Tetragonal PbNdV2O5 from first principles

This crystal was built from BaNdV2O5 (Pmmm; itself made from BaNdCo2O5 by substitution) by replacing Ba by Pb.

PBEsol: plane-wave DFT (VASP), gave the structure
PET-OMat-S: machine-learned potential, relaxed for itself
r2SCAN+rVV10: meta-GGA DFT (VASP), at the PBEsol geometry

Computing times, on virtual CPUs of a shared AMD EPYC server
Method | k-points | One run
PBEsol (VASP) | 9×9×5 | 3.5 min on 8 CPUs
r2SCAN+rVV10 (VASP) | 9×9×5 | 11 min on 4 CPUs
PET-OMat-S | n/a | under 1 s on 1 CPU
One run is the wall time to compute the 9-atom cell from scratch, at fixed geometry with those k-points, plus any analysis of its bands, orbitals and charges, which differs between methods.

A machine-learned potential finds that this structure, once disturbed, distorts and gains at least 27 meV per atom. Under PBEsol, the cell relaxed in another spin state than its last run found. The relaxed state has a net moment of 3.7 μB per cell, against 4.6, and lies 0.062 eV per cell higher. PBEsol often misses the gap of magnetic compounds like this one. PBEsol: Without U the 4f levels lie too near the Fermi level. r2SCAN+rVV10: Without U the 4f levels lie too near the Fermi level. The density of states is a broadened average over interpolated bands, and can be 20% or more from the value at the Fermi level itself. The spins were started parallel, and another order may lie lower.

The crystal is tetragonal, P4/mmm (No. 123), with a = 3.842 Å, c = 7.259 Å. Its sites are O 4i (0, 1/2, 0.215), 1b (0, 0, 1/2); V 2g (0, 0, 0.226); Pb 1d (1/2, 1/2, 1/2); Nd 1c (1/2, 1/2, 0).

At 0 K, PET-OMat-S finds it unstable, with imaginary vibration at the zone centre (down to 146i cm⁻¹).

Property | Method and value
Formation energy (eV/atom) | PBEsol gives −2.286
Spin moment per atom (μB) | PBEsol gives 0.51, r2SCAN+rVV10 gives 0.69
Volume per atom (Å³) | PBEsol gives 11.91, PET-OMat-S gives 13.62
Bulk modulus (GPa) | PET-OMat-S gives 115
Density of states at E_F (states/eV per atom) | PBEsol gives 1.00, r2SCAN+rVV10 gives 0.57

It has no band gap in PBEsol, and the states at the Fermi level are mainly Nd f and V d.